Ca2Pd6Sb (C2/m)

The starting structure is a calculated one from the Alexandria database (agm005753560).

r2SCAN: meta-GGA DFT (our DFT code), gave the structure
HSE06: hybrid DFT (our DFT code), at the r2SCAN geometry
PBEsol: plane-wave DFT (our DFT code), relaxed for itself
PET-MAD-S 1.6: machine-learned potential, relaxed for itself

Computing times, on virtual CPUs of a shared AMD EPYC server
Method | k-points | One run
r2SCAN (our DFT code) | 7×7×5 | 96 s on 1 CPU
r2SCAN (VASP) | 7×7×5 | not given
PBEsol (our DFT code) | 7×7×5 | 70 s on 1 CPU
v2-sregTM (VASP) | 7×7×5 | not given
r2SCAN+D3(BJ)+SOC (our DFT code) | 7×7×5 | 2.1 min on 2 CPUs
HSE06 (our DFT code) | 7×7×5 | 68 s on 8 CPUs
PET-MAD-S 1.6 | n/a | under 1 s on 1 CPU
One run is the wall time to compute the 9-atom cell from scratch, at fixed geometry with those k-points, plus any analysis of its bands, orbitals and charges, which differs between methods.

HSE06 tends to make a metal's bands too wide and its moments too large, so a GGA is often nearer to measurement. The density of states is a broadened average over interpolated bands, and can be 20% or more from the value at the Fermi level itself.

data_Ca2Pd6Sb
_symmetry_space_group_name_H-M 'C2/m'
_symmetry_Int_Tables_number 12
_cell_length_a 9.892
_cell_length_b 5.683
_cell_length_c 6.301
_cell_angle_alpha 90
_cell_angle_beta 104.39
_cell_angle_gamma 90
loop_
_atom_site_label
_atom_site_fract_x
_atom_site_fract_y
_atom_site_fract_z
Ca1 0.3587 0 0.1636
Pd1 0.1194 0 0.6812
Pd2 0.1393 0.2608 0.3205
Sb1 0 0 0

Formation energy (eV/atom): r2SCAN gives −0.643, PBEsol gives −0.594, PET-MAD-S 1.6 gives −0.645
Volume per atom (Å³): r2SCAN gives 19.06, PBEsol gives 18.60, PET-MAD-S 1.6 gives 19.13
Bulk modulus (GPa): PBEsol gives 113, PET-MAD-S 1.6 gives 103
Density of states at E_F (states/eV per atom): r2SCAN gives 0.46, HSE06 gives 0.38, PBEsol gives 0.47
Shear modulus (GPa): PBEsol gives 34, PET-MAD-S 1.6 gives 30
Debye temperature from elasticity (K): PBEsol gives 256, PET-MAD-S 1.6 gives 241
Highest phonon at Γ (cm⁻¹): PBEsol gives 263, PET-MAD-S 1.6 gives 249

It has no band gap in r2SCAN. It has none in HSE06 either.

At 0 K, PBEsol finds no imaginary vibration at the zone centre.